Relaxed structures: InGaZnO4

One point defect at a time was put into InGaZnO4: O vacancy (next to 1 Ga, 2 In and 1 Zn); O interstitial. The perfect cell has 28 atoms. Its lattice was held, and the atoms relaxed.

InGaZnO4 (Imma), relaxed in PBEsol (Quantum ESPRESSO):
{"group": "Imma", "cell": {"a": 6.036, "b": 6.177, "c": 8.641}, "sites": [["Ga", "4c", 0.25, 0.25, 0.25], ["In", "4a", 0, 0, 0], ["O", "8h", 0, 0.027, 0.2494], ["O", "8i", 0.2435, 0.25, 0.0191], ["Zn", "4e", 0, 0.25, 0.623]]}

A neutral O vacancy (next to 1 Ga, 2 In and 1 Zn) in InGaZnO4 (Imma), 28-atom cell, relaxed in PBEsol (Quantum ESPRESSO):
27
Lattice="0 6.0365 0 6.1767 0 0 0 0 -8.641" pbc="T T T"
O 1.724 1.539 -8.633
O 4.453 1.539 -8.633
Ga 3.088 3.098 -8.576
O 1.728 4.606 -8.627
O 4.449 4.606 -8.627
Zn 0 4.449 -7.491
O 3.088 3.059 -6.626
In 1.648 1.367 -6.448
In 4.529 1.367 -6.448
O 0 2.836 -6.353
O 0 6.031 -6.301
Zn 3.088 4.632 -5.44
Ga 0 3.01 -4.381
Ga 0 0.006 -4.293
O 1.368 1.513 -4.3
O 4.809 1.513 -4.3
O 1.373 4.533 -4.326
O 4.804 4.533 -4.326
Zn 3.088 1.539 -3.245
O 0 3.048 -2.332
O 0 5.984 -2.302
In 1.538 4.503 -2.166
In 4.639 4.503 -2.166
O 3.088 5.992 -2.064
O 3.088 3.062 -1.963
Zn 0 1.509 -1.09
Ga 3.088 0.097 -0.148

A neutral O interstitial in InGaZnO4 (Imma), 28-atom cell, relaxed in PBEsol (Quantum ESPRESSO):
29
Lattice="0 6.0365 0 6.1767 0 0 0 0 -8.641" pbc="T T T"
O 4.753 0.702 -8.634
O 1.759 1.457 -8.626
O 4.754 2.213 -8.639
Ga 2.948 3.038 -8.618
O 4.314 4.476 -8.626
Ga 2.947 5.912 -8.617
Zn 6.016 4.475 -7.526
O 2.998 2.918 -6.625
O 2.997 6.032 -6.624
In 4.554 1.456 -6.465
In 1.463 1.457 -6.447
O 6.102 2.927 -6.286
O 6.103 6.023 -6.286
Zn 3.023 4.475 -5.396
O 1.308 4.475 -4.353
O 1.306 1.457 -4.306
O 4.722 1.457 -4.317
Ga 6.098 2.974 -4.327
O 4.714 4.475 -4.293
Ga 6.098 5.977 -4.327
Zn 3.031 1.457 -3.226
O 6.129 3.025 -2.368
O 6.128 5.927 -2.367
In 1.498 4.476 -2.226
In 4.574 4.475 -2.12
O 3.002 3.009 -1.999
O 3.002 5.942 -1.998
Zn 0.194 1.458 -1.238
O 1.557 4.475 -0.016
